Tetragonal Sc3TaCo4 from first principles

The starting structure is a calculated one from the Alexandria database (agm005994854).

VASP relaxed the cell in r2SCAN, with PBE PAW potentials (Sc_sv, Co, Ta_pv), a 450 eV cutoff, Gaussian smearing of 0.1 eV. A copy was also relaxed with PBEsol (Quantum ESPRESSO) and the machine-learned potential MACE-MPA-0.

Computing times, on virtual CPUs of a shared Intel Xeon server
Method | k-points | One run
r2SCAN (VASP) | 11×11×3 | not given
r2SCAN (GPAW) | 11×11×3 | 2.4 min on 8 CPUs
PBEsol (Quantum ESPRESSO) | 11×11×3 | not given
OFR2 (VASP) | 11×11×3 | not given
TPSS (VASP) | 11×11×3 | not given
MACE-MPA-0 | n/a | under 1 s on 1 CPU
One run is the wall time to compute the 8-atom cell from scratch, at fixed geometry with those k-points, plus any analysis of its bands, orbitals and charges, which differs between methods.

The properties listed below are for a state with no moment on Co. The density of states is a broadened average over interpolated bands, and can be 20% or more from the value at the Fermi level itself.

The crystal is tetragonal (P4/mmm). Its primitive cell in extended XYZ format, in Å:
8
Lattice="-3.0733 0 0 0 -3.0733 0 0 0 12.5808" pbc="T T T"
Sc 0 0 0
Sc 0 0 3.144
Sc 0 0 9.437
Co -1.537 -1.537 1.606
Co -1.537 -1.537 10.975
Co -1.537 -1.537 4.918
Co -1.537 -1.537 7.663
Ta 0 0 6.29

Property | r2SCAN | PBEsol | MACE-MPA-0
Formation energy (eV/atom) | −0.207 | −0.298 | −0.319
Volume per atom (Å³) | 14.85 | 14.43 | 15.03
Bulk modulus (GPa) | n/a | n/a | 132
Density of states at E_F (states/eV per atom) | 0.84 | 0.89 | n/a

It has no band gap in r2SCAN, and the states at the Fermi level are mainly Co d.

At 0 K, MACE-MPA-0 finds no imaginary vibration in a supercell of 32 atoms.